Relaxed structures: Ir3Al4

Films of Ir3Al4 with (0001) faces were cut to different thicknesses. Each has the bulk's composition, and bare surfaces. The in-plane lattice was held at the bulk's, and all atoms relaxed.

Ir3Al4 (R-3m), relaxed in r2SCAN:
{"group": "R-3m", "cell": {"a": 4.213, "c": 20.22}, "sites": [["Al", "6c", 0, 0, 0.1296], ["Al", "6c", 0, 0, 0.3837], ["Ir", "3a", 0, 0, 0], ["Ir", "6c", 0, 0, 0.2529]]}

Ir3Al4 (R-3m), relaxed in PBEsol:
{"group": "R-3m", "cell": {"a": 4.209, "c": 20.175}, "sites": [["Al", "6c", 0, 0, 0.1298], ["Al", "6c", 0, 0, 0.384], ["Ir", "3a", 0, 0, 0], ["Ir", "6c", 0, 0, 0.2532]]}

Ir3Al4 (R-3m), relaxed in r2SCAN+rVV10+SOC:
{"group": "R-3m", "cell": {"a": 4.204, "c": 20.163}, "sites": [["Al", "6c", 0, 0, 0.1297], ["Al", "6c", 0, 0, 0.3839], ["Ir", "3a", 0, 0, 0], ["Ir", "6c", 0, 0, 0.2531]]}

The (0001) surface of Ir3Al4 (R-3m), 6.7 Å film, relaxed in r2SCAN:
7
Lattice="4.213 0 0 -2.1065 3.6485 0 0 0 18.245" pbc="T T F"
Al 0 2.432 6.604
Ir 0 0 7.482
Al 2.106 1.216 8.14
Ir 0 2.432 9.122
Al 0 0 10.105
Ir 2.106 1.216 10.763
Al 0 2.432 11.641

The (0001) surface of Ir3Al4 (R-3m), 6.7 Å film, relaxed in PBEsol:
7
Lattice="4.209 0 0 -2.1045 3.6451 0 0 0 18.245" pbc="T T F"
Al 0 2.43 6.598
Ir 0 0 7.489
Al 2.104 1.215 8.14
Ir 0 2.43 9.122
Al 0 0 10.105
Ir 2.104 1.215 10.756
Al 0 2.43 11.647

The (0001) surface of Ir3Al4 (R-3m), 6.7 Å film, relaxed in r2SCAN+rVV10+SOC:
7
Lattice="4.2038 0 0 -2.1019 3.6406 0 0 0 18.245" pbc="T T F"
Al 0 2.427 6.601
Ir 0 0 7.487
Al 2.102 1.214 8.135
Ir 0 2.427 9.122
Al 0 0 10.11
Ir 2.102 1.214 10.758
Al 0 2.427 11.644

The (0001) surface of Ir3Al4 (R-3m), 13.5 Å film, relaxed in r2SCAN:
14
Lattice="4.213 0 0 -2.1065 3.6485 0 0 0 24.9801" pbc="T T F"
Al 0 2.432 6.634
Ir 0 0 7.487
Al 2.106 1.216 8.059
Ir 0 2.432 9.174
Al 0 0 10.082
Ir 2.106 1.216 10.737
Al 0 2.432 11.762
Al 2.106 1.216 13.218
Ir 0 2.432 14.243
Al 0 0 14.898
Ir 2.106 1.216 15.806
Al 0 2.432 16.922
Ir 0 0 17.493
Al 2.106 1.216 18.346

The (0001) surface of Ir3Al4 (R-3m), 13.5 Å film, relaxed in PBEsol:
14
Lattice="4.209 0 0 -2.1045 3.6451 0 0 0 24.9801" pbc="T T F"
Al 0 2.43 6.632
Ir 0 0 7.501
Al 2.104 1.215 8.072
Ir 0 2.43 9.179
Al 0 0 10.094
Ir 2.104 1.215 10.733
Al 0 2.43 11.764
Al 2.104 1.215 13.216
Ir 0 2.43 14.247
Al 0 0 14.886
Ir 2.104 1.215 15.801
Al 0 2.43 16.908
Ir 0 0 17.48
Al 2.104 1.215 18.348

The (0001) surface of Ir3Al4 (R-3m), 13.5 Å film, relaxed in r2SCAN+rVV10+SOC:
14
Lattice="4.2038 0 0 -2.1019 3.6406 0 0 0 24.9801" pbc="T T F"
Al 0 2.427 6.637
Ir 0 0 7.5
Al 2.102 1.214 8.065
Ir 0 2.427 9.181
Al 0 0 10.095
Ir 2.102 1.214 10.74
Al 0 2.427 11.763
Al 2.102 1.214 13.217
Ir 0 2.427 14.24
Al 0 0 14.885
Ir 2.102 1.214 15.799
Al 0 2.427 16.915
Ir 0 0 17.48
Al 2.102 1.214 18.344

The (0001) surface of Ir3Al4 (R-3m), 20.2 Å film, relaxed in r2SCAN:
21
Lattice="4.213 0 0 -2.1065 3.6485 0 0 0 31.7153" pbc="T T F"
Al 0 2.432 6.63
Ir 0 0 7.482
Al 2.106 1.216 8.056
Ir 0 2.432 9.169
Al 0 0 10.077
Ir 2.106 1.216 10.733
Al 0 2.432 11.755
Al 2.106 1.216 13.233
Ir 0 2.432 14.23
Al 0 0 14.837
Ir 2.106 1.216 15.858
Al 0 2.432 16.878
Ir 0 0 17.485
Al 2.106 1.216 18.482
Al 0 0 19.96
Ir 2.106 1.216 20.982
Al 0 2.432 21.638
Ir 0 0 22.547
Al 2.106 1.216 23.66
Ir 0 2.432 24.234
Al 0 0 25.085

The (0001) surface of Ir3Al4 (R-3m), 20.2 Å film, relaxed in PBEsol:
21
Lattice="4.209 0 0 -2.1045 3.6451 0 0 0 31.7153" pbc="T T F"
Al 0 2.43 6.635
Ir 0 0 7.503
Al 2.104 1.215 8.077
Ir 0 2.43 9.181
Al 0 0 10.097
Ir 2.104 1.215 10.738
Al 0 2.43 11.765
Al 2.104 1.215 13.237
Ir 0 2.43 14.241
Al 0 0 14.833
Ir 2.104 1.215 15.858
Al 0 2.43 16.883
Ir 0 0 17.474
Al 2.104 1.215 18.478
Al 0 0 19.951
Ir 2.104 1.215 20.978
Al 0 2.43 21.618
Ir 0 0 22.534
Al 2.104 1.215 23.639
Ir 0 2.43 24.213
Al 0 0 25.08

The (0001) surface of Ir3Al4 (R-3m), 20.2 Å film, relaxed in r2SCAN+rVV10+SOC:
21
Lattice="4.2038 0 0 -2.1019 3.6406 0 0 0 31.7153" pbc="T T F"
Al 0 2.427 6.643
Ir 0 0 7.506
Al 2.102 1.214 8.072
Ir 0 2.427 9.188
Al 0 0 10.101
Ir 2.102 1.214 10.744
Al 0 2.427 11.767
Al 2.102 1.214 13.24
Ir 0 2.427 14.237
Al 0 0 14.835
Ir 2.102 1.214 15.858
Al 0 2.427 16.88
Ir 0 0 17.478
Al 2.102 1.214 18.476
Al 0 0 19.948
Ir 2.102 1.214 20.971
Al 0 2.427 21.615
Ir 0 0 22.527
Al 2.102 1.214 23.643
Ir 0 2.427 24.209
Al 0 0 25.072
